Relaxed structures: ScIn3Al2N6

One point defect at a time was put into ScIn3Al2N6: N vacancy (site 6 of 6); In vacancy (site 2 of 3); In vacancy (site 3 of 3). The perfect cell has 36 atoms. Its lattice was held, and the atoms relaxed.

A neutral N vacancy (site 6 of 6) in ScIn3Al2N6 (P3m1), 36-atom cell, spin-polarized, relaxed in PBEsol (VASP):
{"group": "P31m", "cell": {"a": 5.861, "c": 16.424}, "sites": [["Al", "1a", 0, 0, 0.0038], ["Al", "2b", "1/3", "2/3", 0.002], ["Al", "3c", 0, 0.3353, 0.4975], ["In", "1a", 0, 0, 0.6544], ["In", "2b", "1/3", "2/3", 0.6632], ["In", "3c", 0, 0.3065, 0.8382], ["In", "3c", 0, 0.3339, 0.1652], ["N", "1a", 0, 0, 0.1183], ["N", "1a", 0, 0, 0.467], ["N", "2b", "1/3", "2/3", 0.1169], ["N", "2b", "1/3", "2/3", 0.4656], ["N", "2b", "1/3", "2/3", 0.7944], ["N", "3c", 0, 0.3323, 0.9726], ["N", "3c", 0, 0.3329, 0.2977], ["N", "3c", 0, 0.3373, 0.6123], ["Sc", "1a", 0, 0, 0.3377], ["Sc", "2b", "1/3", "2/3", 0.3369]]}

A neutral In vacancy (site 2 of 3) in ScIn3Al2N6 (P3m1), 36-atom cell, spin-polarized, relaxed in PBEsol (VASP):
{"group": "P31m", "cell": {"a": 5.861, "c": 16.424}, "sites": [["Al", "1a", 0, 0, 0.4964], ["Al", "2b", "1/3", "2/3", 0.4971], ["Al", "3c", 0, 0.6667, 0.0032], ["In", "1a", 0, 0, 0.1648], ["In", "2b", "1/3", "2/3", 0.166], ["In", "2b", "1/3", "2/3", 0.842], ["In", "3c", 0, 0.6693, 0.6596], ["N", "1a", 0, 0, 0.297], ["N", "1a", 0, 0, 0.6102], ["N", "1a", 0, 0, 0.9827], ["N", "2b", "1/3", "2/3", 0.2976], ["N", "2b", "1/3", "2/3", 0.6113], ["N", "2b", "1/3", "2/3", 0.9737], ["N", "3c", 0, 0.6547, 0.7888], ["N", "3c", 0, 0.6652, 0.118], ["N", "3c", 0, 0.6665, 0.4649], ["Sc", "3c", 0, 0.6669, 0.3369]]}

A neutral In vacancy (site 3 of 3) in ScIn3Al2N6 (P3m1), 36-atom cell, spin-polarized, relaxed in PBEsol (VASP):
{"group": "P31m", "cell": {"a": 5.861, "c": 16.424}, "sites": [["Al", "1a", 0, 0, 0.0018], ["Al", "2b", "1/3", "2/3", 0.0045], ["Al", "3c", 0, 0.3294, 0.4954], ["In", "2b", "1/3", "2/3", 0.6625], ["In", "3c", 0, 0.3321, 0.1652], ["In", "3c", 0, 0.3381, 0.8402], ["N", "1a", 0, 0, 0.1166], ["N", "1a", 0, 0, 0.4641], ["N", "1a", 0, 0, 0.8072], ["N", "2b", "1/3", "2/3", 0.1186], ["N", "2b", "1/3", "2/3", 0.4635], ["N", "2b", "1/3", "2/3", 0.7915], ["N", "3c", 0, 0.3328, 0.2968], ["N", "3c", 0, 0.3366, 0.9743], ["N", "3c", 0, 0.3506, 0.6087], ["Sc", "1a", 0, 0, 0.3358], ["Sc", "2b", "1/3", "2/3", 0.3359]]}
